Ta2Sn3S3Se7 (P3m1)

The starting structure is that of SnSe2 (P-3m1), with 3/10 of the Se replaced by S and 2/5 of the Sn replaced by Ta in one ordered arrangement.

Method
r2SCAN+rVV10: meta-GGA DFT (VASP), gave the structure
HSE06: hybrid DFT (VASP), at the r2SCAN+rVV10 geometry
rev-vdW-DF2: plane-wave DFT (VASP), relaxed for itself

Computing times, on virtual CPUs of a shared AMD EPYC server
Method | k-points | One run
r2SCAN+rVV10 (VASP) | 10×10×1 | 3.9 min on 16 CPUs
rev-vdW-DF2 (VASP) | 10×10×1 | 2.9 min on 8 CPUs
TPSS (VASP) | 10×10×1 | 34 min on 4 CPUs
MS-B86bl (VASP) | 10×10×1 | 5.2 min on 4 CPUs
HSE06 (VASP) | 10×10×1 | 39 min on 16 CPUs
One run is the wall time to compute the 15-atom cell from scratch, at fixed geometry with those k-points, plus any analysis of its bands, orbitals and charges, which differs between methods. HSE06 (VASP) takes its exact exchange from every second k-point along each axis.

The formation energy's elemental references include the S8 molecule. HSE06 tends to make a metal's bands too wide and its moments too large, so a GGA is often nearer to measurement. The density of states is a broadened average over interpolated bands, and can be 20% or more from the value at the Fermi level itself.

Structure
The crystal is trigonal, P3m1 (No. 156), with a = 3.659 Å, c = 30.770 Å. Its sites are S 1c (2/3, 1/3, 0.3470), 1c (2/3, 1/3, 0.7557), 1b (1/3, 2/3, 0.8462); Se 1c (2/3, 1/3, 0.1496), 1b (1/3, 2/3, 0.0503), 1b (1/3, 2/3, 0.2512), 1c (2/3, 1/3, 0.5517), 1b (1/3, 2/3, 0.4479), 1b (1/3, 2/3, 0.6578), 1c (2/3, 1/3, 0.9441); Sn 1a (0, 0, 0.9971), 1a (0, 0, 0.3950), 1a (0, 0, 0.6048); Ta 1a (0, 0, 0.2004), 1a (0, 0, 0.8010).

Properties
Formation energy (eV/atom): r2SCAN+rVV10 gives −0.643, rev-vdW-DF2 gives −0.545
Volume per atom (Å³): r2SCAN+rVV10 gives 23.78, rev-vdW-DF2 gives 23.59
Density of states within 0.4 eV of E_F (states/eV per atom): r2SCAN+rVV10 gives 0.28, HSE06 gives 0.22, rev-vdW-DF2 gives 0.32

It has no band gap in r2SCAN+rVV10, and the states at the Fermi level are mainly Ta d. It has none in HSE06 either.